Crystal record: Cu2ReCo3Si3 (Amm2)

Cu2ReCo3Si3 was modelled from MnCoSi (P-62m) by replacing Mn by Re, then replacing 66.7% of the Re by Cu in an ordered pattern.

The geometry is from r2SCAN (VASP, 500 eV cutoff) under symmetry constraints. Values from the machine-learned potential MACE-MPA-0 follow a separate relaxation.

Computing times, on virtual CPUs of a shared Intel Xeon server
Method | k-points | One run
r2SCAN (VASP) | 7×7×9 | not given
r2SCAN (GPAW) | 7×7×9 | 4.3 min on 8 CPUs
SCAN+rVV10 (VASP) | 7×7×9 | not given
MACE-MPA-0 | n/a | under 1 s on 1 CPU
One run is the wall time to compute the 9-atom cell from scratch, at fixed geometry with those k-points, plus any analysis of its bands, orbitals and charges, which differs between methods.

The cell's proportions changed by 62% as it relaxed. The properties listed below are for a state with no moment on Co. The density of states is a broadened average over interpolated bands, and can be 20% or more from the value at the Fermi level itself.

The crystal is orthorhombic (Amm2). Its primitive cell in POSCAR format:
Cu2ReCo3Si3
1.0
6.6548 -0.0028 0
-3.3298 5.7618 0
0 0 2.6781
Si Cu Re Co
3 2 1 3
Direct
0.9971 0.9971 0
0.3335 0.6709 0.5
0.6709 0.3335 0.5
0.3703 0.0029 0
0.0029 0.3703 0
0.6278 0.6278 0
0.7059 0.0101 0.5
0.2814 0.2814 0.5
0.0101 0.7059 0.5

Formation energy (eV/atom): r2SCAN gives −0.186, MACE-MPA-0 gives −0.221
Volume per atom (Å³): r2SCAN gives 11.41, MACE-MPA-0 gives 11.59
Bulk modulus (GPa): MACE-MPA-0 gives 191
Density of states within 0.4 eV of E_F (states/eV per atom): r2SCAN gives 0.56

It has no band gap in r2SCAN, and the states at the Fermi level are mainly Co d.

At 0 K, MACE-MPA-0 finds no imaginary vibration in a supercell of 18 atoms.